Relaxed structures: NbTiMoCo

Superlattices of NbTiMoCo and NbTiWCo were built with (110) interfaces. Each has n planes of Mo and then n of W, and n was varied. Each stands free: its atoms and lattice relaxed, so the two kinds of layer share one in-plane lattice. The two pure crystals are given unstrained, in the same structure.

NbTiMoCo (P4mm), relaxed in r2SCAN (VASP):
{"group": "P4mm", "cell": {"a": 3.128, "c": 6.102}, "sites": [["Co", "1b", 0.5, 0.5, 0.2391], ["Mo", "1b", 0.5, 0.5, 0.7365], ["Nb", "1a", 0, 0, 0.9946], ["Ti", "1a", 0, 0, 0.4839]]}

Nb2Ti2MoWCo2 (P4mm), 1 + 1 superlattice, relaxed in PBEsol (VASP):
{"group": "P4mm", "cell": {"a": 4.399, "c": 6.052}, "sites": [["Co", "1a", 0, 0, 0.7615], ["Co", "1b", 0.5, 0.5, 0.7593], ["Mo", "1a", 0, 0, 0.2656], ["Nb", "2c", 0, 0.5, 0.0032], ["Ti", "2c", 0, 0.5, 0.5173], ["W", "1b", 0.5, 0.5, 0.2641]]}

Nb2Ti2MoWCo2 (Pma2), 2 + 2 superlattice, relaxed in PBEsol (VASP):
{"group": "Pma2", "cell": {"a": 4.405, "b": 8.786, "c": 6.053}, "sites": [["Co", "2c", 0.25, 0.3764, 0.2393], ["Co", "2c", 0.25, 0.8733, 0.2404], ["Mo", "2c", 0.25, 0.3744, 0.7346], ["Nb", "2c", 0.25, 0.1261, 0.9978], ["Nb", "2c", 0.25, 0.624, 0.9958], ["Ti", "2c", 0.25, 0.1261, 0.482], ["Ti", "2c", 0.25, 0.6239, 0.4831], ["W", "2c", 0.25, 0.8758, 0.7354]]}

NbTiWCo (P4mm), relaxed in PBEsol (VASP):
{"group": "P4mm", "cell": {"a": 3.115, "c": 6.06}, "sites": [["Co", "1b", 0.5, 0.5, 0.2399], ["Nb", "1a", 0, 0, 0.9977], ["Ti", "1a", 0, 0, 0.4817], ["W", "1b", 0.5, 0.5, 0.7349]]}
